Monoclinic Zr4Bi3AsSe4 from first principles

This crystal was modelled from ZrSbSe (Immm) by replacing Sb by As, then replacing 75% of the As by Bi in an ordered pattern.

Method
Our DFT code relaxed the cell in r2SCAN, with our DFT code's soft PAW datasets, plane waves to 500 eV, Gaussian smearing of 0.1 eV. A copy was also relaxed with PBEsol (our DFT code) and the machine-learned potential PET-OMAD-S.

Computing times, on virtual CPUs of a shared AMD EPYC server
Method | k-points | One run
r2SCAN (our DFT code) | 6×5×6 | 2.2 min on 2 CPUs
PBEsol (our DFT code) | 6×5×6 | 2.7 min on 1 CPU
OFR2 (VASP) | 6×5×6 | not given
HSE06 (VASP) | 3×3×3 | not given
PET-OMAD-S | n/a | under 1 s on 1 CPU
One run is the wall time to compute the 12-atom cell from scratch, at fixed geometry with those k-points, plus any analysis of its bands, orbitals and charges, which differs between methods.

Properties
Property | r2SCAN | PBEsol | PET-OMAD-S
Formation energy (eV/atom) | −0.982 | −0.885 | −0.851
Volume per atom (Å³) | 23.90 | 22.95 | 23.02
Bulk modulus (GPa) | n/a | 83 | 73
Shear modulus (GPa) | n/a | 45 | 31
Debye temperature from elasticity (K) | n/a | 272 | 226

It has no band gap in r2SCAN.

Stability
At 0 K, r2SCAN finds no imaginary vibration at the zone centre. Its r2SCAN energy of mixing from ZrAsSe and ZrBiSe in the Immm structure is +9 meV/atom.

Structure
The crystal is monoclinic (Cm). Its primitive cell in fractional coordinates:
a, b, c = 6.862, 6.865, 7.423 Å; α, β, γ = 79.89°, 117.53°, 112.31°
Se 0.5352 0.7556 0.5808
Se 0.0334 0.2543 0.5765
Se 0.9545 0.7556 0.4192
Se 0.4569 0.2543 0.4235
Zr 0.1439 0.5071 0.2836
Zr 0.633 0.9989 0.2835
Zr 0.3494 0.9989 0.7165
Zr 0.8604 0.5071 0.7164
As 0.1328 0.8644 0
Bi 0.627 0.3716 0
Bi 0.3793 0.623 0
Bi 0.8942 0.1092 0